Trigonal Hf3ZrO2S2 from first principles

Hf3ZrO2S2 was built from Hf3ZrC2S2 (P3m1) by replacing C by O.

The geometry is from r2SCAN (our DFT code, 500 eV cutoff) under symmetry constraints. Single-point runs followed with the hybrid HSE06 (our DFT code). Values from PBEsol (our DFT code) follow a separate relaxation.

Computing times, on virtual CPUs of a shared AMD EPYC server
Method | k-points | One run
r2SCAN (our DFT code) | 13×13×3 | 78 s on 1 CPU
PBEsol (our DFT code) | 13×13×3 | 54 s on 1 CPU
LAK (VASP) | 13×13×3 | not given
HSE06 (our DFT code) | 11×11×3 | 98 s on 6 CPUs
HISS (our DFT code) | 11×11×3 | 71 s on 6 CPUs
One run is the wall time to compute the 8-atom cell from scratch, at fixed geometry with those k-points, plus any analysis of its bands, orbitals and charges, which differs between methods.

A machine-learned potential finds that this structure, once disturbed, distorts and gains at least 133 meV per atom. The formation energy's elemental references include the S8 molecule. HSE06 tends to make a metal's bands too wide and its moments too large, so a GGA is often nearer to measurement. The density of states is a broadened average over interpolated bands, and can be 20% or more from the value at the Fermi level itself.

The crystal is trigonal (P3m1). Its primitive cell in POSCAR format:
Hf3ZrO2S2
1.0
3.1767 0 0
-1.5883 2.7511 0
0 0 13.0991
O S Zr Hf
2 2 1 3
Direct
0.6667 0.3333 0.398
0.6667 0.3333 0.9031
0 0 0.6462
0.3333 0.6667 0.1487
0.3333 0.6667 0.7877
0 0 0.0116
0 0 0.2861
0.3333 0.6667 0.5103

Method | Formation energy (eV/atom) | Volume per atom (Å³) | Bulk modulus (GPa) | Density of states at E_F (states/eV per atom)
r2SCAN | −1.887 | 14.31 | n/a | 0.32
HSE06 | n/a | n/a | n/a | 0.25
PBEsol | −1.882 | 13.95 | 187 | 0.35

It has no band gap in r2SCAN, and the states at the Fermi level are mainly Hf d and Zr d. It has none in HSE06 or HISS either.

At 0 K, PBEsol finds no imaginary vibration at the zone centre, though the machine-learned potential MACE-MPA-0 finds it unstable, with imaginary vibration in a supercell of 32 atoms (down to 101i cm⁻¹).